Relaxed structures: InAl2N3

One point defect at a time was put into InAl2N3: N vacancy (site 1 of 6); N vacancy (site 2 of 6); F interstitial. The perfect cell has 36 atoms. Its lattice was held, and the atoms relaxed.

InAl2N3 (P3m1), relaxed in r2SCAN (VASP):
{"group": "P3m1", "cell": {"a": 3.238, "c": 15.932}, "sites": [["Al", "1b", "1/3", "2/3", 0.1527], ["Al", "1b", "1/3", "2/3", 0.4992], ["Al", "1b", "1/3", "2/3", 0.8451], ["Al", "1c", "2/3", "1/3", 0.9988], ["In", "1c", "2/3", "1/3", 0.3253], ["In", "1c", "2/3", "1/3", 0.6714], ["N", "1b", "1/3", "2/3", 0.0347], ["N", "1b", "1/3", "2/3", 0.3822], ["N", "1b", "1/3", "2/3", 0.7282], ["N", "1c", "2/3", "1/3", 0.1878], ["N", "1c", "2/3", "1/3", 0.5339], ["N", "1c", "2/3", "1/3", 0.8808]]}

InAl2N3 (P3m1), relaxed in PBEsol (VASP):
{"group": "P3m1", "cell": {"a": 3.24, "c": 15.919}, "sites": [["Al", "1b", "1/3", "2/3", 0.155], ["Al", "1b", "1/3", "2/3", 0.5006], ["Al", "1b", "1/3", "2/3", 0.8467], ["Al", "1c", "2/3", "1/3", 0.001], ["In", "1c", "2/3", "1/3", 0.3289], ["In", "1c", "2/3", "1/3", 0.6747], ["N", "1b", "1/3", "2/3", 0.2724], ["N", "1b", "1/3", "2/3", 0.6182], ["N", "1b", "1/3", "2/3", 0.9652], ["N", "1c", "2/3", "1/3", 0.1194], ["N", "1c", "2/3", "1/3", 0.466], ["N", "1c", "2/3", "1/3", 0.8118]]}

A neutral N vacancy (site 1 of 6) in InAl2N3 (P3m1), 36-atom cell, spin-polarized, relaxed in r2SCAN (VASP):
{"group": "P31m", "cell": {"a": 5.608, "c": 15.932}, "sites": [["Al", "1a", 0, 0, 0.1204], ["Al", "1a", 0, 0, 0.5019], ["Al", "1a", 0, 0, 0.85], ["Al", "2b", "1/3", "2/3", 0.1576], ["Al", "2b", "1/3", "2/3", 0.5004], ["Al", "2b", "1/3", "2/3", 0.8468], ["Al", "3c", 0, 0.6547, 0.9986], ["In", "3c", 0, 0.6666, 0.6753], ["In", "3c", 0, 0.6966, 0.3284], ["N", "1a", 0, 0, 0.619], ["N", "1a", 0, 0, 0.9749], ["N", "2b", "1/3", "2/3", 0.2738], ["N", "2b", "1/3", "2/3", 0.6183], ["N", "2b", "1/3", "2/3", 0.9661], ["N", "3c", 0, 0.6636, 0.1184], ["N", "3c", 0, 0.666, 0.4666], ["N", "3c", 0, 0.6687, 0.8177]]}

A neutral N vacancy (site 1 of 6) in InAl2N3 (P3m1), 36-atom cell, spin-polarized, relaxed in PBEsol (VASP):
{"group": "P31m", "cell": {"a": 5.612, "c": 15.919}, "sites": [["Al", "1a", 0, 0, 0.1268], ["Al", "1a", 0, 0, 0.5017], ["Al", "1a", 0, 0, 0.8488], ["Al", "2b", "1/3", "2/3", 0.1578], ["Al", "2b", "1/3", "2/3", 0.5], ["Al", "2b", "1/3", "2/3", 0.8461], ["Al", "3c", 0, 0.6576, 0.9985], ["In", "3c", 0, 0.6665, 0.6752], ["In", "3c", 0, 0.6968, 0.3285], ["N", "1a", 0, 0, 0.6193], ["N", "1a", 0, 0, 0.9728], ["N", "2b", "1/3", "2/3", 0.2747], ["N", "2b", "1/3", "2/3", 0.6184], ["N", "2b", "1/3", "2/3", 0.9661], ["N", "3c", 0, 0.664, 0.1191], ["N", "3c", 0, 0.6662, 0.4663], ["N", "3c", 0, 0.6682, 0.8163]]}

A neutral N vacancy (site 2 of 6) in InAl2N3 (P3m1), 36-atom cell, relaxed in r2SCAN (VASP):
{"group": "P31m", "cell": {"a": 5.608, "c": 15.932}, "sites": [["Al", "1a", 0, 0, 0.0027], ["Al", "2b", "1/3", "2/3", 0.9981], ["Al", "3c", 0, 0.3315, 0.8476], ["Al", "3c", 0, 0.3333, 0.5013], ["Al", "3c", 0, 0.3543, 0.1542], ["In", "1a", 0, 0, 0.3285], ["In", "1a", 0, 0, 0.6749], ["In", "2b", "1/3", "2/3", 0.329], ["In", "2b", "1/3", "2/3", 0.6757], ["N", "1a", 0, 0, 0.4656], ["N", "1a", 0, 0, 0.8149], ["N", "2b", "1/3", "2/3", 0.1166], ["N", "2b", "1/3", "2/3", 0.4656], ["N", "2b", "1/3", "2/3", 0.8164], ["N", "3c", 0, 0.3317, 0.9676], ["N", "3c", 0, 0.3325, 0.2684], ["N", "3c", 0, 0.334, 0.618]]}

A neutral N vacancy (site 2 of 6) in InAl2N3 (P3m1), 36-atom cell, relaxed in PBEsol (VASP):
{"group": "P31m", "cell": {"a": 5.612, "c": 15.919}, "sites": [["Al", "1a", 0, 0, 0.0029], ["Al", "2b", "1/3", "2/3", 0.998], ["Al", "3c", 0, 0.3313, 0.847], ["Al", "3c", 0, 0.3335, 0.5011], ["Al", "3c", 0, 0.3519, 0.1542], ["In", "1a", 0, 0, 0.3291], ["In", "1a", 0, 0, 0.6749], ["In", "2b", "1/3", "2/3", 0.3291], ["In", "2b", "1/3", "2/3", 0.6759], ["N", "1a", 0, 0, 0.4657], ["N", "1a", 0, 0, 0.8141], ["N", "2b", "1/3", "2/3", 0.1168], ["N", "2b", "1/3", "2/3", 0.4654], ["N", "2b", "1/3", "2/3", 0.8159], ["N", "3c", 0, 0.3315, 0.9675], ["N", "3c", 0, 0.3322, 0.2692], ["N", "3c", 0, 0.3341, 0.6184]]}

A neutral F interstitial in InAl2N3 (P3m1), 36-atom cell, spin-polarized, relaxed in r2SCAN (VASP):
{"group": "P31m", "cell": {"a": 5.608, "c": 15.932}, "sites": [["Al", "3c", 0, 0.3343, 0.0016], ["Al", "3c", 0, 0.6657, 0.4982], ["Al", "3c", 0, 0.6668, 0.152], ["Al", "3c", 0, 0.6716, 0.8509], ["F", "1a", 0, 0, 0.733], ["In", "3c", 0, 0.3332, 0.327], ["In", "3c", 0, 0.3407, 0.677], ["N", "3c", 0, 0.3328, 0.4628], ["N", "3c", 0, 0.3339, 0.1204], ["N", "3c", 0, 0.3493, 0.8192], ["N", "3c", 0, 0.6665, 0.6141], ["N", "3c", 0, 0.6667, 0.2703], ["N", "3c", 0, 0.6694, 0.9699]]}

A neutral F interstitial in InAl2N3 (P3m1), 36-atom cell, spin-polarized, relaxed in PBEsol (VASP):
{"group": "P31m", "cell": {"a": 5.612, "c": 15.919}, "sites": [["Al", "3c", 0, 0.3345, 0.0012], ["Al", "3c", 0, 0.6658, 0.4981], ["Al", "3c", 0, 0.6669, 0.152], ["Al", "3c", 0, 0.6728, 0.8501], ["F", "1a", 0, 0, 0.7345], ["In", "3c", 0, 0.3333, 0.3273], ["In", "3c", 0, 0.3413, 0.677], ["N", "3c", 0, 0.3328, 0.4628], ["N", "3c", 0, 0.334, 0.1205], ["N", "3c", 0, 0.3501, 0.8187], ["N", "3c", 0, 0.6667, 0.2709], ["N", "3c", 0, 0.6675, 0.6146], ["N", "3c", 0, 0.6696, 0.9697]]}
